Crystal record: CoPdAs6 (C2/m)

The starting structure is a calculated one from the Alexandria database (agm005803308).

PBEsol: plane-wave DFT (our DFT code), gave the structure
HSE06: hybrid DFT (our DFT code), at the PBEsol geometry
MACE-MPA-0: machine-learned potential, relaxed for itself

Computing times, on virtual CPUs of a shared AMD EPYC server
Method | k-points | One run
PBEsol (our DFT code) | 5×5×5 | 2.5 min on 1 CPU
r2SCAN (VASP) | 5×5×5 | not given
HSE06 (our DFT code) | 5×5×5 | 2.4 min on 12 CPUs
MACE-MPA-0 | n/a | under 1 s on 1 CPU
PBEsol+DMFT (w2dynamics) | 6×6×6 | not given
One run is the wall time to compute the 16-atom cell from scratch, at fixed geometry with those k-points, plus any analysis of its bands, orbitals and charges, which differs between methods. DMFT's k-points and times are for primitive cells, which can have fewer atoms, and one run covers its bands and all the iterations of its loop.

The properties listed below are for a state with no moment on Co. HSE06 tends to make a metal's bands too wide and its moments too large, so a GGA is often nearer to measurement. The density of states is a broadened average over interpolated bands, and can be 20% or more from the value at the Fermi level itself.

Property | PBEsol | HSE06 | MACE-MPA-0
Formation energy (eV/atom) | −0.269 | n/a | −0.248
Volume per atom (Å³) | 18.43 | n/a | 19.21
Bulk modulus (GPa) | 115 | n/a | 106
Density of states within 0.4 eV of E_F (states/eV per atom) | 0.43 | 0.32 | n/a
Shear modulus (GPa) | 62 | n/a | 57
Debye temperature from elasticity (K) | 374 | n/a | 364

It has no band gap in PBEsol, and the states at the Fermi level are mainly As p and Co d. It has none in HSE06 either. Dynamical mean-field theory (PBEsol+DMFT in w2dynamics; U = 7.3 eV and J = 0.88 eV on Co d; a static U of 2 eV on As p) describes the paramagnet at 600 K. Such results depend on U and J, and some true Mott insulators stay metals. The paramagnet is a Fermi liquid. It has a mass enhancement of 1.1 and no large unscreened d moment.

At 0 K, PBEsol finds no imaginary vibration at the zone centre.

The crystal is monoclinic (C2/m). Its primitive cell in fractional coordinates:
a, b, c = 7.223, 7.223, 8.397 Å; α, β, γ = 124.87°, 124.87°, 70.72°
Co 0 0.5 0
Co 0.5 0 0
As 0.1448 0.1448 0.2862
As 0.8552 0.8552 0.7138
As 0.1526 0.1526 0.9896
As 0.8474 0.8474 0.0104
As 0.6648 0.3595 0.6611
As 0.3352 0.6405 0.3389
As 0.6405 0.3352 0.3389
As 0.3595 0.6648 0.6611
As 0.8015 0.5026 0.1415
As 0.1985 0.4974 0.8585
As 0.4974 0.1985 0.8585
As 0.5026 0.8015 0.1415
Pd 0 0.5 0.5
Pd 0.5 0 0.5